Computed properties of AgAu3Cu2Sn2 (Pm)

The starting structure is that of Cu3Sn (P6_3/mmc), with 1/2 of the Cu replaced by Au and 1/6 of the Cu replaced by Ag in one ordered arrangement.

Method
The geometry is from PBE (VASP, 500 eV cutoff) under symmetry constraints. Values from the machine-learned potential PET-MAD-S 1.6 follow a separate relaxation.

Computing times, on virtual CPUs of a shared server
Method | k-points | One run
PBE (VASP) | 7×9×8 | 2.2 min on 8 CPUs
PET-MAD-S 1.6 | n/a | under 1 s on 1 CPU
One run is the wall time to compute the 8-atom cell from scratch, at fixed geometry with those k-points, plus any analysis of its bands, orbitals and charges, which differs between methods.

The density of states is a broadened average over interpolated bands, and can be 20% or more from the value at the Fermi level itself. The k-mesh alone can make changes of about 3% in the density of states, so its trend here is hardly resolved.

Structure
The crystal is monoclinic (Pm). Its primitive cell in JSON:
{"lattice_angstrom": [[0.0, 4.1407, 6.4075], [4.2525, 0.0, 0.0], [0.0, 1.3684, -6.382]], "species": ["Cu", "Cu", "Ag", "Sn", "Sn", "Au", "Au", "Au"], "fractional": [[0.9129, 0.5, 0.7605], [0.1638, 0.0, 0.9042], [0.6571, 0.0, 0.7022], [0.2534, 0.5, 0.6902], [0.7098, 0.0, 0.307], [0.7718, 0.5, 0.063], [0.1354, 0.0, 0.2974], [0.3957, 0.5, 0.2755]]}

Stability
At 0 K, PET-MAD-S 1.6 finds no imaginary vibration in a supercell of 32 atoms.

Properties
Formation energy (eV/atom): PBE gives −0.016, PET-MAD-S 1.6 gives 0.032
Volume per atom (Å³): PBE gives 18.71, PET-MAD-S 1.6 gives 18.09
Bulk modulus (GPa): PET-MAD-S 1.6 gives 93
Density of states at E_F (states/eV per atom): PBE gives 0.32

It has no band gap in PBE.